Relaxed structures: ZnS

Biaxial strain was applied to ZnS in the (10-10) plane. Positive strain is tensile. The atoms and the rest of the lattice relaxed, so that the only stress is the imposed one.

ZnS (P63mc), relaxed in vdW-DF (SIESTA):
{"group": "P6_3mc", "cell": {"a": 3.94, "c": 19.35}, "sites": [["S", "2a", 0, 0, 0.1251], ["S", "2b", "1/3", "2/3", 0.2917], ["S", "2b", "1/3", "2/3", 0.9581], ["Zn", "2a", 0, 0, 0.0001], ["Zn", "2b", "1/3", "2/3", 0.1671], ["Zn", "2b", "1/3", "2/3", 0.8333]]}

ZnS (P63mc), -2% biaxial strain in the (10-10) plane, relaxed in HSE06 (VASP):
{"group": "Cmc2_1", "cell": {"a": 3.756, "b": 6.749, "c": 18.419}, "sites": [["S", "4a", 0, 0.0114, 0.8742], ["S", "4a", 0, 0.3365, 0.7077], ["S", "4a", 0, 0.3369, 0.0412], ["Zn", "4a", 0, 0.0084, 0.0005], ["Zn", "4a", 0, 0.3351, 0.1673], ["Zn", "4a", 0, 0.3398, 0.8338]]}

ZnS (P63mc), -2% biaxial strain in the (10-10) plane, relaxed in PBEsol (GPAW):
{"group": "Cmc2_1", "cell": {"a": 3.709, "b": 6.67, "c": 18.2}, "sites": [["S", "4a", 0, 0.0127, 0.8742], ["S", "4a", 0, 0.3361, 0.0412], ["S", "4a", 0, 0.3379, 0.7077], ["Zn", "4a", 0, 0.0079, 0.0005], ["Zn", "4a", 0, 0.334, 0.1673], ["Zn", "4a", 0, 0.3409, 0.8337]]}

ZnS (P63mc), -2% biaxial strain in the (10-10) plane, relaxed in r2SCAN (VASP):
{"group": "Cmc2_1", "cell": {"a": 3.733, "b": 6.705, "c": 18.305}, "sites": [["S", "4a", 0, 0.0127, 0.8742], ["S", "4a", 0, 0.3368, 0.7077], ["S", "4a", 0, 0.3373, 0.0413], ["Zn", "4a", 0, 0.0089, 0.0004], ["Zn", "4a", 0, 0.3349, 0.1674], ["Zn", "4a", 0, 0.3412, 0.8336]]}

ZnS (P63mc), -2% biaxial strain in the (10-10) plane, relaxed in vdW-DF (SIESTA):
{"group": "Cmc2_1", "cell": {"a": 3.861, "b": 6.938, "c": 18.965}, "sites": [["S", "4a", 0, 0.0105, 0.8744], ["S", "4a", 0, 0.3352, 0.0413], ["S", "4a", 0, 0.3365, 0.7078], ["Zn", "4a", 0, 0.0061, 0.0004], ["Zn", "4a", 0, 0.3347, 0.1671], ["Zn", "4a", 0, 0.3391, 0.8337]]}

ZnS (P63mc), -1% biaxial strain in the (10-10) plane, relaxed in HSE06 (VASP):
{"group": "Cmc2_1", "cell": {"a": 3.794, "b": 6.692, "c": 18.607}, "sites": [["S", "4a", 0, 0.0054, 0.8745], ["S", "4a", 0, 0.3339, 0.0415], ["S", "4a", 0, 0.3353, 0.708], ["Zn", "4a", 0, 0.0028, 0.0002], ["Zn", "4a", 0, 0.3338, 0.1669], ["Zn", "4a", 0, 0.3364, 0.8335]]}

ZnS (P63mc), -1% biaxial strain in the (10-10) plane, relaxed in vdW-DF (SIESTA):
{"group": "Cmc2_1", "cell": {"a": 3.901, "b": 6.882, "c": 19.158}, "sites": [["S", "4a", 0, 0.0055, 0.8746], ["S", "4a", 0, 0.3338, 0.0416], ["S", "4a", 0, 0.3358, 0.708], ["Zn", "4a", 0, 0.0025, 0.0001], ["Zn", "4a", 0, 0.3331, 0.1669], ["Zn", "4a", 0, 0.3366, 0.8333]]}

ZnS (P63mc), +1% biaxial strain in the (10-10) plane, relaxed in HSE06 (VASP):
{"group": "Cmc2_1", "cell": {"a": 3.871, "b": 6.588, "c": 18.983}, "sites": [["S", "4a", 0, 0.0053, 0.375], ["S", "4a", 0, 0.3319, 0.7085], ["S", "4a", 0, 0.3321, 0.042], ["Zn", "4a", 0, 0.0034, 0.4997], ["Zn", "4a", 0, 0.3303, 0.833], ["Zn", "4a", 0, 0.3324, 0.1665]]}

ZnS (P63mc), +2% biaxial strain in the (10-10) plane, relaxed in HSE06 (VASP):
{"group": "Cmc2_1", "cell": {"a": 3.909, "b": 6.535, "c": 19.171}, "sites": [["S", "4a", 0, 0.0107, 0.1247], ["S", "4a", 0, 0.33, 0.7913], ["S", "4a", 0, 0.331, 0.4578], ["Zn", "4a", 0, 0.0068, 0.0006], ["Zn", "4a", 0, 0.3273, 0.6673], ["Zn", "4a", 0, 0.332, 0.3338]]}

ZnS (P63mc), +2% biaxial strain in the (10-10) plane, relaxed in PBEsol (GPAW):
{"group": "Cmc2_1", "cell": {"a": 3.86, "b": 6.449, "c": 18.943}, "sites": [["S", "4a", 0, 0.0119, 0.1246], ["S", "4a", 0, 0.3289, 0.7912], ["S", "4a", 0, 0.3308, 0.4577], ["Zn", "4a", 0, 0.0074, 0.0006], ["Zn", "4a", 0, 0.3264, 0.6674], ["Zn", "4a", 0, 0.3329, 0.3339]]}

ZnS (P63mc), +2% biaxial strain in the (10-10) plane, relaxed in vdW-DF (SIESTA):
{"group": "Cmc2_1", "cell": {"a": 4.019, "b": 6.717, "c": 19.739}, "sites": [["S", "4a", 0, 0.0142, 0.1247], ["S", "4a", 0, 0.3286, 0.7913], ["S", "4a", 0, 0.3293, 0.4577], ["Zn", "4a", 0, 0.0088, 0.0005], ["Zn", "4a", 0, 0.3234, 0.6675], ["Zn", "4a", 0, 0.3333, 0.3338]]}

ZnS (P63mc), +2% biaxial strain in the (10-10) plane, other dimensions held, relaxed in HSE06 (VASP):
{"group": "Cmc2_1", "cell": {"a": 3.909, "b": 6.638, "c": 19.171}, "sites": [["S", "4a", 0, 0.0058, 0.125], ["S", "4a", 0, 0.3315, 0.7915], ["S", "4a", 0, 0.3325, 0.458], ["Zn", "4a", 0, 0.0031, 0.0003], ["Zn", "4a", 0, 0.3298, 0.667], ["Zn", "4a", 0, 0.3327, 0.3335]]}

ZnS (P63mc), +2% biaxial strain in the (10-10) plane, other dimensions held, relaxed in PBEsol (GPAW):
{"group": "Cmc2_1", "cell": {"a": 3.86, "b": 6.555, "c": 18.943}, "sites": [["S", "4a", 0, 0.0062, 0.1249], ["S", "4a", 0, 0.331, 0.7914], ["S", "4a", 0, 0.332, 0.458], ["Zn", "4a", 0, 0.0038, 0.0004], ["Zn", "4a", 0, 0.3296, 0.6671], ["Zn", "4a", 0, 0.3331, 0.3336]]}

ZnS (P63mc), +2% biaxial strain in the (10-10) plane, other dimensions held, relaxed in vdW-DF (SIESTA):
{"group": "Cmc2_1", "cell": {"a": 4.019, "b": 6.824, "c": 19.739}, "sites": [["S", "4a", 0, 0.008, 0.1249], ["S", "4a", 0, 0.33, 0.7914], ["S", "4a", 0, 0.3332, 0.4579], ["Zn", "4a", 0, 0.0023, 0.0004], ["Zn", "4a", 0, 0.3272, 0.6672], ["Zn", "4a", 0, 0.3341, 0.3336]]}
